Relaxed structures: Zr3PdNiCuAl3

In Zr3PdNiCuAl3, a fraction x of the Zr atoms was replaced by Hf. Every composition used one cell of 9 atoms with 3 of these sites, and the atoms and the lattice relaxed.

Zr3PdNiCuAl3 (P-6), relaxed in BEEF-vdW (VASP):
{"group": "P-6", "cell": {"a": 6.712, "c": 3.925}, "sites": [["Al", "3k", 0.2418, 0.0026, 0.5], ["Cu", "1f", "2/3", "1/3", 0.5], ["Ni", "1a", 0, 0, 0], ["Pd", "1d", "1/3", "2/3", 0.5], ["Zr", "3j", 0.4099, 0.4034, 0]]}

HfZr2PdNiCuAl3 (Pm), relaxed in PBEsol (our DFT code) (doubtful: the result may have an error that comes from the set-up or the analysis):
{"group": "Pm", "cell": {"a": 6.602, "b": 3.858, "c": 6.611, "beta": 119.63}, "sites": [["Al", "1b", 0.2422, 0.5, 0.2392], ["Al", "1b", 0.7597, 0.5, 0.0037], ["Al", "1b", 0.9981, 0.5, 0.7569], ["Cu", "1b", 0.6659, 0.5, 0.3357], ["Hf", "1a", 0.5967, 0, 0.591], ["Ni", "1a", 0.996, 0, 0.9961], ["Pd", "1b", 0.3364, 0.5, 0.6655], ["Zr", "1a", 0.4113, 0, 0.0068], ["Zr", "1a", 0.9938, 0, 0.405]]}

HfZr2PdNiCuAl3 (Pm), relaxed in BEEF-vdW (VASP) (doubtful: the result may have an error that comes from the set-up or the analysis):
{"group": "Pm", "cell": {"a": 6.667, "b": 3.925, "c": 6.678, "beta": 119.57}, "sites": [["Al", "1b", 0.2407, 0.5, 0.2379], ["Al", "1b", 0.7607, 0.5, 0.0037], ["Al", "1b", 0.9985, 0.5, 0.7581], ["Cu", "1b", 0.6657, 0.5, 0.3362], ["Hf", "1a", 0.5969, 0, 0.591], ["Ni", "1a", 0.9951, 0, 0.9954], ["Pd", "1b", 0.3372, 0.5, 0.6653], ["Zr", "1a", 0.412, 0, 0.0079], ["Zr", "1a", 0.9932, 0, 0.4046]]}

HfZr2PdNiCuAl3 (Pm), relaxed in HSE06 (our DFT code) (doubtful: the result may have an error that comes from the set-up or the analysis):
{"group": "Pm", "cell": {"a": 6.623, "b": 3.909, "c": 6.631, "beta": 119.64}, "sites": [["Al", "1b", 0.2405, 0.5, 0.2389], ["Al", "1b", 0.76, 0.5, 0.0025], ["Al", "1b", 0.9996, 0.5, 0.7587], ["Cu", "1b", 0.6659, 0.5, 0.3351], ["Hf", "1a", 0.5967, 0, 0.5913], ["Ni", "1a", 0.9963, 0, 0.9964], ["Pd", "1b", 0.3358, 0.5, 0.6655], ["Zr", "1a", 0.411, 0, 0.0068], ["Zr", "1a", 0.9941, 0, 0.4049]]}

Hf2ZrPdNiCuAl3 (Pm), relaxed in PBEsol (our DFT code) (doubtful: the result may have an error that comes from the set-up or the analysis):
{"group": "Pm", "cell": {"a": 6.577, "b": 3.855, "c": 6.608, "beta": 119.76}, "sites": [["Al", "1b", 0.0039, 0.5, 0.7607], ["Al", "1b", 0.2402, 0.5, 0.2422], ["Al", "1b", 0.7561, 0.5, 0.9973], ["Cu", "1b", 0.3325, 0.5, 0.6635], ["Hf", "1a", 0.0066, 0, 0.4108], ["Hf", "1a", 0.5894, 0, 0.5954], ["Ni", "1a", 0.9961, 0, 0.9999], ["Pd", "1b", 0.6694, 0.5, 0.3373], ["Zr", "1a", 0.4058, 0, 0.9928]]}

Hf2ZrPdNiCuAl3 (Pm), relaxed in BEEF-vdW (VASP) (doubtful: the result may have an error that comes from the set-up or the analysis):
{"group": "Pm", "cell": {"a": 6.637, "b": 3.921, "c": 6.674, "beta": 119.71}, "sites": [["Al", "1b", 0.004, 0.5, 0.762], ["Al", "1b", 0.2392, 0.5, 0.2409], ["Al", "1b", 0.7568, 0.5, 0.9974], ["Cu", "1b", 0.3324, 0.5, 0.6629], ["Hf", "1a", 0.0073, 0, 0.4111], ["Hf", "1a", 0.5894, 0, 0.5955], ["Ni", "1a", 0.9952, 0, 0], ["Pd", "1b", 0.6702, 0.5, 0.3383], ["Zr", "1a", 0.4055, 0, 0.9919]]}

Hf2ZrPdNiCuAl3 (Pm), relaxed in HSE06 (our DFT code) (doubtful: the result may have an error that comes from the set-up or the analysis):
{"group": "Pm", "cell": {"a": 6.602, "b": 3.905, "c": 6.633, "beta": 119.78}, "sites": [["Al", "1b", 0.0026, 0.5, 0.761], ["Al", "1b", 0.2399, 0.5, 0.2404], ["Al", "1b", 0.7578, 0.5, 0.9987], ["Cu", "1b", 0.3326, 0.5, 0.6642], ["Hf", "1a", 0.0065, 0, 0.4107], ["Hf", "1a", 0.5895, 0, 0.5952], ["Ni", "1a", 0.9963, 0, 0.9999], ["Pd", "1b", 0.669, 0.5, 0.3368], ["Zr", "1a", 0.4058, 0, 0.993]]}

Hf3PdNiCuAl3 (P-6), relaxed in PBEsol (our DFT code):
{"group": "P-6", "cell": {"a": 6.582, "c": 3.851}, "sites": [["Al", "3k", 0.2432, 0.0029, 0.5], ["Cu", "1f", "2/3", "1/3", 0.5], ["Hf", "3j", 0.4124, 0.4054, 0], ["Ni", "1a", 0, 0, 0], ["Pd", "1d", "1/3", "2/3", 0.5]]}

Hf3PdNiCuAl3 (P-6), relaxed in BEEF-vdW (VASP):
{"group": "P-6", "cell": {"a": 6.647, "c": 3.911}, "sites": [["Al", "3k", 0.2421, 0.0029, 0.5], ["Cu", "1f", "2/3", "1/3", 0.5], ["Hf", "3j", 0.4128, 0.4054, 0], ["Ni", "1a", 0, 0, 0], ["Pd", "1d", "1/3", "2/3", 0.5]]}

Hf3PdNiCuAl3 (P-6), relaxed in HSE06 (our DFT code):
{"group": "P-6", "cell": {"a": 6.624, "c": 3.883}, "sites": [["Al", "3k", 0.2413, 0.0016, 0.5], ["Cu", "1f", "2/3", "1/3", 0.5], ["Hf", "3j", 0.4125, 0.4061, 0], ["Ni", "1a", 0, 0, 0], ["Pd", "1d", "1/3", "2/3", 0.5]]}
